Orthorhombic HfTaGa from first principles

The starting structure is a calculated one from the Open Quantum Materials Database.

Method
r2SCAN: meta-GGA DFT (our DFT code), gave the structure
HSE06: hybrid DFT (our DFT code), relaxed for itself

Computing times, on virtual CPUs of a shared AMD EPYC server
Method | k-points | One run
r2SCAN (our DFT code) | 10×10×10 | 2.1 min on 1 CPU
mBEEF (VASP) | 10×10×10 | not given
r2SCAN+SOC (our DFT code) | 10×10×10 | 2.3 min on 2 CPUs
HSE06 (our DFT code) | 8×8×8 | 60 s on 8 CPUs
One run is the wall time to compute the 6-atom cell from scratch, at fixed geometry with those k-points, plus any analysis of its bands, orbitals and charges, which differs between methods.

The plasma energy is the unscreened one, from the bands' slopes on the Fermi surface, which was sampled on a fine grid of its own, and not on the k-mesh. It is not the plasmon's energy, which is shifted by transitions between bands. Among metals that have been measured, Drude fits to optical data mostly come within 10% of such values for simple and noble metals. They are up to about 40% lower for transition metals and their compounds, and lower still for strongly correlated ones. The mean over directions is a root mean square. Spin-orbit coupling can matter with Hf and Ta: in tests on metals with 5d elements, it lowered the plasma energy by 5% typically and 17% at most. The resistivity is only the part that phonons cause in a perfect, ordered crystal, by the Boltzmann equation with harmonic phonons and no thermal expansion. In tests, half of 74 compounds measured 1.1 to 2 times r2SCAN's value, or 1.2 to 2.1 times PBEsol's, in part from their defects. A quarter measured more, carbides often several times as much, and a few about a third less than was computed. Spin-orbit coupling is left out, and can matter with Hf or Ta: in tests with Ta, W, Re, Ir and Pt, leaving it out put the resistivity 4 to 36% low. The mean over directions is the inverse of the mean conductivity, and is near a polycrystal's value. HSE06 tends to make a metal's bands too wide and its moments too large, so a GGA is often nearer to measurement.

Structure
{"space_group": "Fmmm (No. 69)", "abc_angstrom": [5.171, 9.019, 9.238], "angles": [90, 90, 90], "sites": [["Ga", "8f", 0.25, 0.25, 0.25], ["Hf", "8h", 0, 0.157, 0], ["Ta", "8i", 0, 0, 0.3489]]}

Properties
Formation energy (eV/atom): r2SCAN gives −0.421, HSE06 gives −0.436
Volume per atom (Å³): r2SCAN gives 17.95, HSE06 gives 18.09
Resistivity from phonons at 300 K (mean over directions), in μΩ cm: r2SCAN gives 27.7
Drude plasma energy (mean over directions), in eV: r2SCAN gives 3.17

It has no band gap in r2SCAN, and the states at the Fermi level are mainly Ta d and Hf d. It has none in HSE06 either.

Stability
At 0 K, r2SCAN finds no imaginary vibration in a supercell of 48 atoms.